Crystal record: Ga2AlB2As5 (P1)

This crystal was built from Ga2AlB2As5 (Cm; itself made from GaAs by substitution) by rearranging the Al and Ga atoms into a pattern of space group P1.

The geometry is from r2SCAN (VASP, 520 eV cutoff). Single-point runs followed with the hybrid HSE06 (VASP).

Computing times, on virtual CPUs of a shared Intel Xeon server
Method | k-points | One run
r2SCAN (VASP) | 4×4×2 | not given
r2SCAN (GPAW) | 4×4×2 | 3.4 min on 4 CPUs
rSCAN (GPAW) | 4×4×2 | 3.9 min on 4 CPUs
MS1 (VASP) | 4×4×2 | not given
revPBE0 (VASP) | 2×2×1 | not given
HSE06 (VASP) | 2×2×1 | not given
One run is the wall time to compute the 20-atom cell from scratch, at fixed geometry with those k-points, plus any analysis of its bands, orbitals and charges, which differs between methods.

The crystal is triclinic (P1). Its primitive cell in fractional coordinates:
a, b, c = 6.478, 6.478, 10.065 Å; α, β, γ = 83.87°, 108.73°, 109.52°
B 0.3007 0.5064 0.6165
B 0.8018 0.0073 0.6169
B 0.3858 0.0073 0.7858
B 0.8861 0.5068 0.7865
Al 0.2119 0.0007 0.4228
Al 0.6049 0.997 0.201
Ga 0.7115 0.499 0.4244
Ga 0.9893 0.0004 0.9769
Ga 0.4882 0.4994 0.9778
Ga 0.1035 0.4967 0.201
As 0.8782 0.6091 0.9747
As 0.3795 0.1081 0.9747
As 0.4931 0.6085 0.2011
As 0.9928 0.1071 0.2
As 0.1053 0.6093 0.4279
As 0.6055 0.1069 0.4278
As 0.1677 0.1445 0.6244
As 0.6677 0.6444 0.6252
As 0.2441 0.6447 0.7775
As 0.7444 0.1446 0.7776

Property | r2SCAN | HSE06
Band gap (eV) | 0.79 | 1.18
Formation energy (eV/atom) | −0.206 | n/a
Volume per atom (Å³) | 18.85 | n/a
Harmonic-mean electron mass (m_e) | 0.327 | n/a

In r2SCAN the gap is nearly direct in this ordered cell; the valence edge is mainly As p. revPBE0 typically makes a semiconductor's gap 0.6 eV too wide. The hybrid revPBE0 in the program VASP disagrees on the band gap, giving 1.96 eV. PBEsol in the program GPAW disagrees on the band gap, giving 0.29 eV.

At 0 K, the machine-learned potential MACE-MPA-0 finds no imaginary vibration in a supercell of 80 atoms. In r2SCAN another ordering, of space group Cm, lies 2 meV/atom lower.